Relaxed structures: LiAgSO4

Films of LiAgSO4 with (100) faces were cut to different thicknesses. Each has the bulk's composition, and bare surfaces. Indices refer to the conventional cell of the ordered crystal (I-4). The in-plane lattice was held at the bulk's, and all atoms relaxed.

LiAgSO4 (I-4), relaxed in HSE06 (VASP):
{"group": "I-4", "cell": {"a": 5.113, "c": 7.571}, "sites": [["Ag", "2b", 0, 0, 0.5], ["Li", "2a", 0, 0, 0], ["O", "8g", 0.1258, 0.3002, 0.861], ["S", "2d", 0, 0.5, 0.75]]}

The (100) surface of LiAgSO4 (I-4), 5.1 Å film, relaxed in HSE06 (VASP):
14
Lattice="5.1126 0 0 0 7.5695 0 0 0 17.566" pbc="T T F"
O 4.378 1.211 6.455
O 1.096 2.704 6.917
Ag 2.601 0.2 7.441
S 0.019 1.912 7.484
Li 2.528 3.515 7.808
O 4.208 2.774 8.265
O 0.616 0.931 8.437
O 1.941 4.716 9.129
O 3.461 6.559 9.301
Li 0.028 7.3 9.758
Ag 5.067 3.985 10.125
S 2.537 5.696 10.082
O 1.461 6.489 10.649
O 3.291 4.996 11.111

The (100) surface of LiAgSO4 (I-4), 5.1 Å film, relaxed in PBEsol (VASP):
14
Lattice="5.0643 0 0 0 7.5131 0 0 0 17.566" pbc="T T F"
O 4.32 1.109 6.442
O 1.058 2.698 6.836
S 0.01 1.877 7.451
Ag 2.611 0.267 7.589
Li 2.47 3.523 7.755
O 4.119 2.738 8.238
O 0.655 0.936 8.451
O 1.877 4.693 9.115
O 3.478 6.494 9.328
Li 0.062 7.28 9.811
Ag 4.985 4.024 9.977
S 2.522 5.634 10.115
O 1.474 6.455 10.73
O 3.276 4.865 11.124

The (100) surface of LiAgSO4 (I-4), 5.1 Å film, relaxed in r2SCAN (VASP):
14
Lattice="5.0844 0 0 0 7.4827 0 0 0 17.566" pbc="T T F"
O 4.4 1.024 6.494
O 1.087 2.638 6.838
S 0.018 1.866 7.465
Ag 2.584 0.242 7.596
Li 2.476 3.539 7.698
O 4.128 2.776 8.14
O 0.627 1.01 8.545
O 1.915 4.752 9.021
O 3.498 6.517 9.426
Li 0.067 7.28 9.868
Ag 5.042 3.983 9.97
S 2.524 5.607 10.101
O 1.455 6.379 10.728
O 3.226 4.766 11.072

The (100) surface of LiAgSO4 (I-4), 7.6 Å film, relaxed in HSE06 (VASP):
21
Lattice="5.1126 0 0 0 7.5695 0 0 0 20.0982" pbc="T T F"
O 4.38 1.105 6.481
O 1.061 2.676 6.852
Ag 2.58 0.209 7.54
S 5.11 1.894 7.462
Li 2.479 3.546 7.723
O 4.155 2.794 8.167
O 0.607 0.998 8.486
O 1.927 4.848 9.018
O 3.581 6.525 9.412
Ag 0 3.785 10.049
S 2.556 5.692 10.049
Li 0 7.568 10.049
O 1.532 6.525 10.686
O 3.185 4.848 11.08
O 4.505 0.998 11.612
O 0.957 2.794 11.932
Li 2.633 3.546 12.376
Ag 2.532 0.209 12.558
S 0.002 1.894 12.637
O 4.052 2.676 13.246
O 0.733 1.105 13.617

The (100) surface of LiAgSO4 (I-4), 7.6 Å film, relaxed in PBEsol (VASP):
21
Lattice="5.0643 0 0 0 7.5131 0 0 0 20.0982" pbc="T T F"
O 4.308 1.056 6.492
O 1.061 2.654 6.786
S 0.007 1.878 7.45
Ag 2.592 0.289 7.681
Li 2.455 3.552 7.675
O 4.119 2.802 8.174
O 0.643 0.996 8.507
O 1.865 4.772 9.018
O 3.56 6.46 9.38
Ag 0 3.693 10.049
S 2.532 5.618 10.049
Li 0 7.508 10.049
O 1.504 6.46 10.718
O 3.199 4.772 11.08
O 4.422 0.996 11.591
O 0.946 2.802 11.924
Ag 2.473 0.289 12.417
Li 2.61 3.552 12.424
S 5.058 1.878 12.649
O 4.003 2.654 13.313
O 0.757 1.056 13.606

The (100) surface of LiAgSO4 (I-4), 7.6 Å film, relaxed in r2SCAN (VASP):
21
Lattice="5.0844 0 0 0 7.4827 0 0 0 20.0982" pbc="T T F"
O 4.362 1.033 6.488
O 1.078 2.625 6.794
S 0.005 1.874 7.439
Ag 2.577 0.26 7.65
Li 2.462 3.555 7.634
O 4.129 2.813 8.105
O 0.608 1.023 8.525
O 1.911 4.751 9.007
O 3.579 6.431 9.415
Ag 0 3.675 10.049
S 2.542 5.592 10.049
Li 0 7.476 10.049
O 1.505 6.431 10.684
O 3.173 4.751 11.091
O 4.477 1.023 11.573
O 0.955 2.813 11.993
Ag 2.507 0.26 12.448
Li 2.622 3.555 12.464
S 5.08 1.874 12.659
O 4.006 2.625 13.304
O 0.723 1.033 13.61

The (100) surface of LiAgSO4 (I-4), 10.1 Å film, relaxed in HSE06 (VASP):
28
Lattice="5.1126 0 0 0 7.5695 0 0 0 22.6303" pbc="T T F"
O 4.398 1.116 6.472
O 1.088 2.672 6.852
Ag 2.593 0.207 7.508
S 0.019 1.894 7.458
Li 2.506 3.539 7.728
O 4.184 2.795 8.17
O 0.623 0.988 8.477
O 1.924 4.842 8.995
O 3.572 6.53 9.387
Li 5.108 0.009 10.026
S 2.557 5.684 10.024
Ag 0.014 3.784 10.076
O 1.522 6.513 10.661
O 3.192 4.844 11.05
O 4.477 1.059 11.58
O 1.034 2.729 11.969
S 5.112 1.9 12.606
Li 2.561 3.793 12.604
Ag 2.542 7.568 12.554
O 4.097 2.745 13.243
O 0.632 1.057 13.635
O 1.933 4.773 14.153
O 3.485 6.58 14.461
Li 0.05 7.323 14.903
Ag 5.076 3.992 15.122
S 2.537 5.679 15.172
O 1.468 6.456 15.779
O 3.271 4.901 16.159

The (100) surface of LiAgSO4 (I-4), 10.1 Å film, relaxed in PBEsol (VASP):
28
Lattice="5.0643 0 0 0 7.5131 0 0 0 22.6303" pbc="T T F"
O 4.31 1.07 6.486
O 1.061 2.67 6.785
S 0.009 1.89 7.447
Ag 2.596 0.298 7.673
Li 2.459 3.558 7.674
O 4.122 2.806 8.18
O 0.649 1.003 8.499
O 1.849 4.788 9.004
O 3.583 6.439 9.351
S 2.546 5.616 10.03
Li 0.01 7.506 10.028
Ag 0.016 3.71 10.063
O 1.537 6.485 10.703
O 3.198 4.753 11.053
O 4.398 0.996 11.577
O 0.995 2.729 11.928
S 5.05 1.86 12.601
Li 2.523 3.749 12.602
Ag 2.516 7.467 12.567
O 4.013 2.682 13.279
O 0.683 1.032 13.627
O 1.883 4.759 14.132
O 3.475 6.562 14.45
Ag 5 4.054 14.957
Li 0.073 7.315 14.956
S 2.523 5.646 15.184
O 1.472 6.427 15.846
O 3.286 4.826 16.144

The (100) surface of LiAgSO4 (I-4), 10.1 Å film, relaxed in r2SCAN (VASP):
28
Lattice="5.0844 0 0 0 7.4827 0 0 0 22.6303" pbc="T T F"
O 4.358 1.037 6.488
O 1.071 2.634 6.797
S 5.081 1.881 7.44
Ag 2.563 0.27 7.635
Li 2.458 3.568 7.628
O 4.119 2.818 8.107
O 0.601 1.033 8.528
O 1.882 4.786 8.967
O 3.59 6.427 9.382
S 2.546 5.595 10.015
Li 0 7.479 10.039
Ag 0.019 3.684 10.052
O 1.527 6.446 10.671
O 3.169 4.722 11.032
O 4.457 0.98 11.598
O 1.015 2.705 11.959
S 5.08 1.854 12.616
Li 2.542 3.738 12.591
Ag 2.523 7.426 12.578
O 4.037 2.685 13.248
O 0.66 1.044 13.664
O 1.941 4.774 14.102
O 3.507 6.559 14.523
Ag 5.063 4.011 14.995
Li 0.084 7.309 15.002
S 2.546 5.623 15.19
O 1.472 6.375 15.834
O 3.269 4.779 16.142

The (100) surface of LiAgSO4 (I-4), 12.7 Å film, relaxed in HSE06 (VASP):
35
Lattice="5.1126 0 0 0 7.5695 0 0 0 25.1625" pbc="T T F"
O 4.387 1.125 6.45
O 1.076 2.681 6.838
S 0.01 1.897 7.44
Ag 2.59 0.209 7.494
Li 2.498 3.539 7.716
O 4.173 2.79 8.16
O 0.617 0.984 8.451
O 1.919 4.839 8.993
O 3.576 6.522 9.366
Li 5.11 0.003 10.007
S 2.557 5.688 10.014
Ag 0.006 3.789 10.057
O 1.531 6.525 10.65
O 3.192 4.851 11.044
O 4.473 1.043 11.558
O 1.025 2.725 11.944
S 0 1.882 12.581
Li 2.556 3.791 12.581
Ag 2.556 7.557 12.581
O 4.088 2.725 13.218
O 0.64 1.043 13.604
O 1.92 4.851 14.118
O 3.582 6.525 14.513
Ag 5.106 3.789 15.105
S 2.555 5.688 15.149
Li 0.003 0.003 15.156
O 1.537 6.522 15.796
O 3.193 4.839 16.169
O 4.496 0.984 16.712
O 0.939 2.79 17.003
Li 2.615 3.539 17.447
Ag 2.523 0.209 17.669
S 5.103 1.897 17.723
O 4.037 2.681 18.324
O 0.725 1.125 18.713

The (100) surface of LiAgSO4 (I-4), 12.7 Å film, relaxed in PBEsol (VASP):
35
Lattice="5.0643 0 0 0 7.5131 0 0 0 25.1625" pbc="T T F"
O 4.309 1.084 6.473
O 1.062 2.677 6.785
S 0.009 1.894 7.441
Ag 2.596 0.304 7.657
Li 2.461 3.562 7.676
O 4.123 2.807 8.18
O 0.647 0.997 8.485
O 1.849 4.79 9.007
O 3.577 6.449 9.343
S 2.545 5.626 10.028
Li 0.009 7.508 10.019
Ag 0.014 3.72 10.062
O 1.537 6.49 10.704
O 3.206 4.768 11.052
O 4.383 1.006 11.561
O 1.02 2.701 11.9
S 0 1.852 12.581
Li 2.532 3.746 12.581
Ag 2.532 7.477 12.581
O 4.044 2.701 13.262
O 0.682 1.006 13.601
O 1.859 4.768 14.111
O 3.528 6.49 14.459
Ag 5.05 3.72 15.101
S 2.519 5.626 15.135
Li 5.056 7.508 15.143
O 1.487 6.449 15.819
O 3.215 4.79 16.156
O 4.418 0.997 16.677
O 0.941 2.807 16.982
Ag 2.468 0.304 17.505
Li 2.604 3.562 17.487
S 5.056 1.894 17.722
O 4.002 2.677 18.378
O 0.756 1.084 18.689

The (100) surface of LiAgSO4 (I-4), 12.7 Å film, relaxed in r2SCAN (VASP):
35
Lattice="5.0844 0 0 0 7.4827 0 0 0 25.1625" pbc="T T F"
O 4.351 1.046 6.471
O 1.062 2.645 6.781
S 5.078 1.886 7.425
Ag 2.564 0.266 7.618
Li 2.453 3.553 7.63
O 4.117 2.815 8.102
O 0.605 1.033 8.505
O 1.882 4.779 8.971
O 3.585 6.428 9.37
Li 5.079 0.004 10.012
Ag 0.003 3.706 10.041
S 2.541 5.603 10.012
O 1.521 6.459 10.659
O 3.165 4.743 11.041
O 4.43 1.01 11.555
O 1.026 2.696 11.928
S 0 1.851 12.581
Li 2.542 3.73 12.581
Ag 2.542 7.443 12.581
O 4.058 2.696 13.235
O 0.655 1.01 13.607
O 1.919 4.743 14.121
O 3.563 6.459 14.504
Ag 5.082 3.706 15.121
Li 0.005 0.004 15.15
S 2.544 5.603 15.151
O 1.499 6.428 15.792
O 3.202 4.779 16.191
O 4.479 1.033 16.658
O 0.967 2.815 17.06
Ag 2.52 0.266 17.544
Li 2.631 3.553 17.533
S 0.007 1.886 17.738
O 4.023 2.645 18.382
O 0.733 1.046 18.691
